Relaxed structures: TaSe2

In TaSe2, one Ta atom in 12 (site 1 of 3) was replaced by V, Nb or Sb. All runs used one cell of 36 atoms, in which the atoms and the lattice relaxed.

TaSe2 (P-6m2), relaxed in rVV10:
{"group": "P-6m2", "cell": {"a": 3.497, "c": 25.822}, "sites": [["Se", "2g", 0, 0, 0.4344], ["Se", "2h", "1/3", "2/3", 0.1832], ["Se", "2h", "1/3", "2/3", 0.3143], ["Se", "2i", "2/3", "1/3", 0.0656], ["Ta", "1a", 0, 0, 0], ["Ta", "1f", "2/3", "1/3", 0.5], ["Ta", "2g", 0, 0, 0.2486]]}

V substituting for Ta (site 1 of 3) in TaSe2 (P-6m2), 1 in 12, spin-polarized, relaxed in r2SCAN+D3(BJ) (doubtful: the cells may be in different spin or electronic states, so their differences needn't come from the stated change):
{"group": "P-62m", "cell": {"a": 5.975, "c": 25.778}, "sites": [["Se", "2e", 0, 0, 0.4354], ["Se", "4h", "1/3", "2/3", 0.4354], ["Se", "6i", 0, 0.3299, 0.0633], ["Se", "6i", 0, 0.6665, 0.1845], ["Se", "6i", 0, 0.6667, 0.3135], ["Ta", "2c", "1/3", "2/3", 0], ["Ta", "2e", 0, 0, 0.2488], ["Ta", "3g", 0, 0.3333, 0.5], ["Ta", "4h", "1/3", "2/3", 0.2489], ["V", "1a", 0, 0, 0]]}

V substituting for Ta (site 1 of 3) in TaSe2 (P-6m2), 1 in 12, spin-polarized, relaxed in rVV10:
{"group": "P-62m", "cell": {"a": 6.049, "c": 25.828}, "sites": [["Se", "2e", 0, 0, 0.4343], ["Se", "4h", "1/3", "2/3", 0.4343], ["Se", "6i", 0, 0.3279, 0.0643], ["Se", "6i", 0, 0.6665, 0.183], ["Se", "6i", 0, 0.6668, 0.3142], ["Ta", "2c", "1/3", "2/3", 0], ["Ta", "2e", 0, 0, 0.2484], ["Ta", "3g", 0, 0.3333, 0.5], ["Ta", "4h", "1/3", "2/3", 0.2485], ["V", "1a", 0, 0, 0]]}

Nb substituting for Ta (site 1 of 3) in TaSe2 (P-6m2), 1 in 12, relaxed in r2SCAN+D3(BJ):
{"group": "P-62m", "cell": {"a": 5.972, "c": 25.628}, "sites": [["Nb", "1a", 0, 0, 0], ["Se", "2e", 0, 0, 0.4352], ["Se", "4h", "1/3", "2/3", 0.4352], ["Se", "6i", 0, 0.3348, 0.0648], ["Se", "6i", 0, 0.6666, 0.3135], ["Se", "6i", 0, 0.6667, 0.184], ["Ta", "2c", "1/3", "2/3", 0], ["Ta", "2e", 0, 0, 0.2486], ["Ta", "3g", 0, 0.3333, 0.5], ["Ta", "4h", "1/3", "2/3", 0.2486]]}

Nb substituting for Ta (site 1 of 3) in TaSe2 (P-6m2), 1 in 12, relaxed in rVV10:
{"group": "P-62m", "cell": {"a": 6.059, "c": 25.798}, "sites": [["Nb", "1a", 0, 0, 0], ["Se", "2e", 0, 0, 0.4343], ["Se", "4h", "1/3", "2/3", 0.4343], ["Se", "6i", 0, 0.3346, 0.0656], ["Se", "6i", 0, 0.6666, 0.3143], ["Se", "6i", 0, 0.6667, 0.183], ["Ta", "2c", "1/3", "2/3", 0], ["Ta", "2e", 0, 0, 0.2485], ["Ta", "3g", 0, "1/3", 0.5], ["Ta", "4h", "1/3", "2/3", 0.2485]]}

Sb substituting for Ta (site 1 of 3) in TaSe2 (P-6m2), 1 in 12, relaxed in r2SCAN+D3(BJ):
{"group": "P-62m", "cell": {"a": 6.038, "c": 25.659}, "sites": [["Sb", "1a", 0, 0, 0], ["Se", "2e", 0, 0, 0.4357], ["Se", "4h", "1/3", "2/3", 0.4357], ["Se", "6i", 0, 0.3641, 0.0666], ["Se", "6i", 0, 0.6664, 0.3143], ["Se", "6i", 0, 0.6673, 0.1859], ["Ta", "2c", "1/3", "2/3", 0], ["Ta", "2e", 0, 0, 0.2501], ["Ta", "3g", 0, 0.3333, 0.5], ["Ta", "4h", "1/3", "2/3", 0.25]]}

Sb substituting for Ta (site 1 of 3) in TaSe2 (P-6m2), 1 in 12, relaxed in rVV10:
{"group": "P-62m", "cell": {"a": 6.132, "c": 25.824}, "sites": [["Sb", "1a", 0, 0, 0], ["Se", "2e", 0, 0, 0.4349], ["Se", "4h", "1/3", "2/3", 0.4349], ["Se", "6i", 0, 0.3665, 0.0676], ["Se", "6i", 0, 0.6663, 0.3152], ["Se", "6i", 0, 0.6674, 0.1852], ["Ta", "2c", "1/3", "2/3", 0], ["Ta", "2e", 0, 0, 0.2502], ["Ta", "3g", 0, 0.3333, 0.5], ["Ta", "4h", "1/3", "2/3", 0.25]]}
